NaIn2GaBr4 (P2/m)

NaIn2GaBr4 was built from NaIn2GaI4 (P2/m) by replacing I by Br.

r2SCAN: meta-GGA DFT (our DFT code), gave the structure
G0W0@r2SCAN: many-body GW (VASP), at the r2SCAN geometry
PBEsol: plane-wave DFT (our DFT code), relaxed for itself

Computing times, on virtual CPUs of a shared AMD EPYC server
Method | k-points | One run
r2SCAN (our DFT code) | 3×6×3 | 33 s on 1 CPU
PBEsol (our DFT code) | 3×6×3 | 19 s on 1 CPU
SCAN (GPAW) | 3×6×3 | not given
OFR2 (VASP) | 3×6×3 | not given
Hartree-Fock (VASP) | 2×3×2 | not given
HSE06 (VASP) | 2×3×2 | not given
G0W0@r2SCAN (VASP) | 2×4×2 | not given
evGW0@PBEsol (VASP) | 2×4×2 | not given
One run is the wall time to compute the 8-atom cell from scratch, at fixed geometry with those k-points, plus any analysis of its bands, orbitals and charges, which differs between methods.

The G0W0@r2SCAN gap is rough, as its basis and k-mesh aren't fully converged. The formation energy's elemental references include the Br2 molecule.

Monoclinic, P2/m (No. 10), with a = 7.734 Å, b = 4.435 Å, c = 7.968 Å, β = 108.6°
Na 1a (0, 0, 0)
Ga 1e (1/2, 1/2, 0)
In 1f (0, 1/2, 1/2), 1g (1/2, 0, 1/2)
Br 2m (0.751, 0, 0.227), 2n (0.233, 1/2, 0.222)

Na has 6 Br at 3.03 to 3.04 Å; In has 6 Br at 3.27 to 3.35 Å; Ga has 6 Br at 3.12 Å.

Property | r2SCAN | G0W0@r2SCAN | PBEsol
Band gap (eV) | 1.48 | 2.45 | 0.93
Formation energy (eV/atom) | −1.010 | n/a | −0.892
Volume per atom (Å³) | 32.38 | n/a | 30.83
Bulk modulus (GPa) | n/a | n/a | 22
Harmonic-mean electron mass (m_e) | 0.312 | n/a | 0.262
Harmonic-mean hole mass (m_e) | 0.30 | n/a | 0.24

In r2SCAN the gap is indirect; the valence edge is mainly Br p, In s and Ga s; the conduction edge is mainly In p and Ga p. The self-consistent evGW0@PBEsol in the program VASP gives a band gap of 2.14 eV. Hartree-Fock typically makes a semiconductor's gap 5.9 eV too wide. Hartree-Fock in the program VASP disagrees on the band gap, giving 6.59 eV.

At 0 K, r2SCAN finds a vibration that is very soft or unstable.